Relaxed structures: HfSnS2Te2

In HfSnS2Te2, every Hf atom was replaced by Ge or Zr. Each began in the structure of HfSnS2Te2, and the atoms and the lattice relaxed within its symmetry.

HfSnS2Te2 (P-3m1), relaxed in vdW-DF2 (VASP):
{"group": "P-3m1", "cell": {"a": 3.988, "c": 13.031}, "sites": [["Hf", "1b", 0, 0, 0.5], ["S", "2d", "1/3", "2/3", 0.1128], ["Sn", "1a", 0, 0, 0], ["Te", "2d", "1/3", "2/3", 0.6404]]}

HfSnS2Te2 (P-3m1), relaxed in LDA (SIESTA):
{"group": "P-3m1", "cell": {"a": 3.754, "c": 11.905}, "sites": [["Hf", "1b", 0, 0, 0.5], ["S", "2d", "1/3", "2/3", 0.1228], ["Sn", "1a", 0, 0, 0], ["Te", "2d", "1/3", "2/3", 0.6524]]}

GeSnS2Te2 (P-3m1), relaxed in rev-vdW-DF2 (VASP):
{"group": "P-3m1", "cell": {"a": 3.746, "c": 12.612}, "sites": [["Ge", "1b", 0, 0, 0.5], ["S", "2d", "1/3", "2/3", 0.1176], ["Sn", "1a", 0, 0, 0], ["Te", "2d", "1/3", "2/3", 0.6437]]}

GeSnS2Te2 (P-3m1), relaxed in vdW-DF2 (VASP):
{"group": "P-3m1", "cell": {"a": 3.921, "c": 13.287}, "sites": [["Ge", "1b", 0, 0, 0.5], ["S", "2d", "1/3", "2/3", 0.1125], ["Sn", "1a", 0, 0, 0], ["Te", "2d", "1/3", "2/3", 0.6434]]}

GeSnS2Te2 (P-3m1), relaxed in LDA (SIESTA):
{"group": "P-3m1", "cell": {"a": 3.72, "c": 11.943}, "sites": [["Ge", "1b", 0, 0, 0.5], ["S", "2d", "1/3", "2/3", 0.1252], ["Sn", "1a", 0, 0, 0], ["Te", "2d", "1/3", "2/3", 0.6515]]}

ZrSnS2Te2 (P-3m1), relaxed in rev-vdW-DF2 (VASP):
{"group": "P-3m1", "cell": {"a": 3.806, "c": 12.449}, "sites": [["S", "2d", "1/3", "2/3", 0.1168], ["Sn", "1a", 0, 0, 0], ["Te", "2d", "1/3", "2/3", 0.6503], ["Zr", "1b", 0, 0, 0.5]]}

ZrSnS2Te2 (P-3m1), relaxed in vdW-DF2 (VASP):
{"group": "P-3m1", "cell": {"a": 3.993, "c": 13.02}, "sites": [["S", "2d", "1/3", "2/3", 0.1128], ["Sn", "1a", 0, 0, 0], ["Te", "2d", "1/3", "2/3", 0.6428], ["Zr", "1b", 0, 0, 0.5]]}

ZrSnS2Te2 (P-3m1), relaxed in LDA (SIESTA):
{"group": "P-3m1", "cell": {"a": 3.762, "c": 11.892}, "sites": [["S", "2d", "1/3", "2/3", 0.1228], ["Sn", "1a", 0, 0, 0], ["Te", "2d", "1/3", "2/3", 0.6557], ["Zr", "1b", 0, 0, 0.5]]}

GeSnS2Te2 (P-3m1), held on the lattice of HfSnS2Te2, relaxed in r2SCAN+D3(BJ) (VASP):
{"group": "P-3m1", "cell": {"a": 3.798, "c": 12.643}, "sites": [["Ge", "1b", 0, 0, 0.5], ["S", "2d", "1/3", "2/3", 0.1125], ["Sn", "1a", 0, 0, 0], ["Te", "2d", "1/3", "2/3", 0.6349]]}

GeSnS2Te2 (P-3m1), held on the lattice of HfSnS2Te2, relaxed in rev-vdW-DF2 (VASP):
{"group": "P-3m1", "cell": {"a": 3.806, "c": 12.463}, "sites": [["Ge", "1b", 0, 0, 0.5], ["S", "2d", "1/3", "2/3", 0.1174], ["Sn", "1a", 0, 0, 0], ["Te", "2d", "1/3", "2/3", 0.6419]]}

GeSnS2Te2 (P-3m1), held on the lattice of HfSnS2Te2, relaxed in vdW-DF2 (VASP):
{"group": "P-3m1", "cell": {"a": 3.988, "c": 13.031}, "sites": [["Ge", "1b", 0, 0, 0.5], ["S", "2d", "1/3", "2/3", 0.1133], ["Sn", "1a", 0, 0, 0], ["Te", "2d", "1/3", "2/3", 0.6421]]}

GeSnS2Te2 (P-3m1), held on the lattice of HfSnS2Te2, relaxed in LDA (SIESTA):
{"group": "P-3m1", "cell": {"a": 3.754, "c": 11.903}, "sites": [["Ge", "1b", 0, 0, 0.5], ["S", "2d", "1/3", "2/3", 0.1247], ["Sn", "1a", 0, 0, 0], ["Te", "2d", "1/3", "2/3", 0.6504]]}
